Relaxed structures: NaBr

Biaxial strain was applied to NaBr in the (111) plane. Positive strain is tensile. The atoms and the rest of the lattice relaxed, so that the only stress is the imposed one.

NaBr (Fm-3m), +1% biaxial strain in the (111) plane, relaxed in r2SCAN (VASP):
{"group": "R-3m", "cell": {"a": 4.236, "c": 10.191}, "sites": [["Br", "3b", 0, 0, 0.5], ["Na", "3a", 0, 0, 0]]}

NaBr (Fm-3m), +1% biaxial strain in the (111) plane, relaxed in PBEsol (VASP):
{"group": "R-3m", "cell": {"a": 4.225, "c": 10.151}, "sites": [["Br", "3b", 0, 0, 0.5], ["Na", "3a", 0, 0, 0]]}

NaBr (Fm-3m), +1% biaxial strain in the (111) plane, relaxed in PBEsol+D3(BJ) (Quantum ESPRESSO):
{"group": "R-3m", "cell": {"a": 4.144, "c": 9.949}, "sites": [["Br", "3b", 0, 0, 0.5], ["Na", "3a", 0, 0, 0]]}

NaBr (Fm-3m), +2% biaxial strain in the (111) plane, relaxed in r2SCAN (VASP):
{"group": "R-3m", "cell": {"a": 4.278, "c": 10.108}, "sites": [["Br", "3b", 0, 0, 0.5], ["Na", "3a", 0, 0, 0]]}

NaBr (Fm-3m), +2% biaxial strain in the (111) plane, relaxed in PBEsol (VASP):
{"group": "R-3m", "cell": {"a": 4.267, "c": 10.053}, "sites": [["Br", "3b", 0, 0, 0.5], ["Na", "3a", 0, 0, 0]]}

NaBr (Fm-3m), +2% biaxial strain in the (111) plane, relaxed in PBEsol+D3(BJ) (Quantum ESPRESSO):
{"group": "R-3m", "cell": {"a": 4.185, "c": 9.847}, "sites": [["Br", "3b", 0, 0, 0.5], ["Na", "3a", 0, 0, 0]]}

NaBr (Fm-3m), +3% biaxial strain in the (111) plane, relaxed in r2SCAN (VASP):
{"group": "R-3m", "cell": {"a": 4.32, "c": 10.019}, "sites": [["Br", "3b", 0, 0, 0.5], ["Na", "3a", 0, 0, 0]]}

NaBr (Fm-3m), +3% biaxial strain in the (111) plane, relaxed in PBEsol (VASP):
{"group": "R-3m", "cell": {"a": 4.308, "c": 9.957}, "sites": [["Br", "3b", 0, 0, 0.5], ["Na", "3a", 0, 0, 0]]}

NaBr (Fm-3m), +3% biaxial strain in the (111) plane, relaxed in PBEsol+D3(BJ) (Quantum ESPRESSO):
{"group": "R-3m", "cell": {"a": 4.226, "c": 9.744}, "sites": [["Br", "3b", 0, 0, 0.5], ["Na", "3a", 0, 0, 0]]}

NaBr (Fm-3m), +3% biaxial strain in the (111) plane, other dimensions held, relaxed in r2SCAN (VASP):
{"group": "R-3m", "cell": {"a": 4.32, "c": 10.274}, "sites": [["Br", "3b", 0, 0, 0.5], ["Na", "3a", 0, 0, 0]]}

NaBr (Fm-3m), +3% biaxial strain in the (111) plane, other dimensions held, relaxed in PBEsol (VASP):
{"group": "R-3m", "cell": {"a": 4.308, "c": 10.246}, "sites": [["Br", "3b", 0, 0, 0.5], ["Na", "3a", 0, 0, 0]]}

NaBr (Fm-3m), +3% biaxial strain in the (111) plane, other dimensions held, relaxed in PBEsol+D3(BJ) (Quantum ESPRESSO):
{"group": "R-3m", "cell": {"a": 4.226, "c": 10.05}, "sites": [["Br", "3b", 0, 0, 0.5], ["Na", "3a", 0, 0, 0]]}
